Relaxed structures: HfTi4N5

One point defect at a time was put into HfTi4N5: N vacancy (next to 6 Ti); Ti vacancy (site 1 of 2). The perfect cell has 30 atoms. Its lattice was held, and the atoms relaxed.

A neutral N vacancy (next to 6 Ti) in HfTi4N5 (C2/m), 30-atom cell, relaxed in PBE (VASP):
{"group": "C2/m", "cell": {"a": 10.128, "b": 9.162, "c": 7.481, "beta": 119.38}, "sites": [["Hf", "2c", 0, 0, 0.5], ["Hf", "4h", 0, 0.3315, 0.5], ["N", "4g", 0, 0.3318, 0], ["N", "4i", 0.1028, 0.5, 0.3976], ["N", "4i", 0.2011, 0, 0.8054], ["N", "8j", 0.1031, 0.1658, 0.395], ["N", "8j", 0.2038, 0.3354, 0.8059], ["Ti", "4i", 0.1007, 0.5, 0.9075], ["Ti", "4i", 0.2027, 0, 0.3038], ["Ti", "8j", 0.1062, 0.1736, 0.902], ["Ti", "8j", 0.1962, 0.334, 0.2912]]}

A neutral Ti vacancy (site 1 of 2) in HfTi4N5 (C2/m), 30-atom cell, relaxed in PBE (VASP):
29
Lattice="-5.0641 -4.5808 -0.0051 -5.0641 4.5808 -0.0051 3.6764 0 -6.515" pbc="T T T"
N -1.428 -1.574 -6.498
N -1.428 1.574 -6.498
Ti -2.686 0 -5.957
Ti -2.879 -3.124 -5.93
Ti -2.879 3.124 -5.93
N -4.154 -1.527 -5.243
N 0.907 0 -5.175
N -4.154 1.527 -5.243
Ti -0.489 -1.48 -4.697
Ti -5.588 0 -4.69
Ti -0.489 1.48 -4.697
N -1.806 -3.06 -3.942
N -1.797 0 -3.932
N -1.806 3.06 -3.942
Hf -3.221 -1.51 -3.228
Hf -8.269 0 -3.192
Hf -3.221 1.51 -3.228
N -4.671 0 -2.692
N -4.642 -3.054 -2.593
N -4.642 3.054 -2.593
Ti -5.877 -1.471 -1.866
Ti -5.877 1.471 -1.866
Ti -0.926 0 -1.836
N -2.242 -1.59 -1.303
N -7.35 0 -1.254
N -2.242 1.59 -1.303
Ti -3.689 -2.971 -0.598
Ti -3.689 2.971 -0.598
N -0.014 0 -0.014
